Relaxed structures: SnGeSi

One point defect at a time was put into SnGeSi: Si vacancy (next to 4 Ge); Ge vacancy. The perfect cell has 30 atoms. Its lattice was held, and the atoms relaxed.

A neutral Si vacancy (next to 4 Ge) in SnGeSi (I-4m2), 30-atom cell, relaxed in r2SCAN:
{"group": "I-4", "cell": {"a": 9.31, "c": 17.716}, "sites": [["Ge", "4e", 0, 0, 0.3247], ["Ge", "8g", 0.0947, 0.3149, 0.1914], ["Ge", "8g", 0.1012, 0.3007, 0.8246], ["Si", "2a", 0, 0, 0], ["Si", "8g", 0.099, 0.8001, 0.7506], ["Si", "8g", 0.1027, 0.3003, 0.4988], ["Sn", "4f", 0, 0.5, 0.5845], ["Sn", "8g", 0.0907, 0.7958, 0.0899], ["Sn", "8g", 0.1017, 0.793, 0.4117]]}

A neutral Si vacancy (next to 4 Ge) in SnGeSi (I-4m2), 30-atom cell, relaxed in PBEsol:
{"group": "I-4", "cell": {"a": 9.294, "c": 17.635}, "sites": [["Ge", "4f", 0, 0.5, 0.5745], ["Ge", "8g", 0.0907, 0.8256, 0.4457], ["Ge", "8g", 0.0999, 0.7989, 0.0746], ["Si", "2c", 0, 0.5, 0.25], ["Si", "8g", 0.1031, 0.301, 0.0011], ["Si", "8g", 0.1038, 0.8002, 0.7485], ["Sn", "4e", 0, 0, 0.1658], ["Sn", "8g", 0.0868, 0.2946, 0.3407], ["Sn", "8g", 0.1023, 0.2911, 0.6614]]}

A neutral Ge vacancy in SnGeSi (I-4m2), 30-atom cell, relaxed in r2SCAN:
29
Lattice="4.1635 -8.3271 0 -8.3271 -4.1635 0 2.0818 6.2453 -8.858" pbc="T T T"
Si -2.697 -2.029 -8.786
Si 2.664 2.125 -8.778
Sn -0.284 -2.061 -7.445
Sn 4.084 -1.844 -7.422
Sn 0.251 2.194 -7.44
Sn -4.114 1.924 -7.338
Sn -4.206 -3.421 -5.989
Ge 0.007 -4.179 -5.805
Ge 4.19 -3.998 -5.809
Ge -4.175 -0.364 -5.782
Ge -0.073 0.071 -5.833
Si -2.072 -8.255 -4.459
Si 2.098 -4.086 -4.499
Si -2.043 -4.046 -4.471
Si -2.109 0.016 -4.469
Si 1.959 0.157 -4.487
Ge 2.048 -6.211 -3.202
Ge -2.1 -6.148 -3.162
Ge 2.097 -1.954 -3.217
Ge -6.355 -1.971 -3.105
Ge -2.014 -2.032 -3.086
Sn -4.193 -2.039 -1.57
Sn -4.263 -10.296 -1.485
Sn -4.201 -6.256 -1.529
Sn 0.005 -6.098 -1.537
Sn 0.089 -2.077 -1.491
Si -0.157 -8.244 -0.076
Si -4.155 -12.44 -0.025
Si -4.059 -4.134 -0.034

A neutral Ge vacancy in SnGeSi (I-4m2), 30-atom cell, relaxed in PBEsol:
29
Lattice="4.1564 -8.3128 0 -8.3128 -4.1564 0 2.0782 6.2346 -8.8174" pbc="T T T"
Si -2.77 -2.029 -8.644
Si 2.736 2.133 -8.644
Sn -0.296 -2.062 -7.427
Sn 4.072 -1.862 -7.394
Sn 0.263 2.193 -7.422
Sn -4.103 1.934 -7.316
Sn -4.196 -3.392 -6.042
Ge 0.007 -4.17 -5.776
Ge 4.183 -3.996 -5.775
Ge -4.165 -0.38 -5.823
Ge -0.07 0.069 -5.813
Si -2.049 -8.239 -4.457
Si 2.094 -4.081 -4.466
Si -2.062 -4.047 -4.475
Si -2.115 0.016 -4.467
Si 1.973 0.153 -4.488
Ge 2.036 -6.202 -3.178
Ge 2.103 -1.951 -3.193
Ge -2.096 -6.138 -3.143
Ge -6.354 -1.966 -3.106
Ge -2.005 -2.034 -3.091
Sn -4.187 -2.034 -1.58
Sn -4.26 -10.242 -1.451
Sn -4.191 -6.286 -1.486
Sn 0.003 -6.042 -1.493
Sn 0.088 -2.103 -1.465
Si -0.167 -8.224 -0.082
Si -4.149 -12.416 -0.034
Si -4.043 -4.128 -0.041
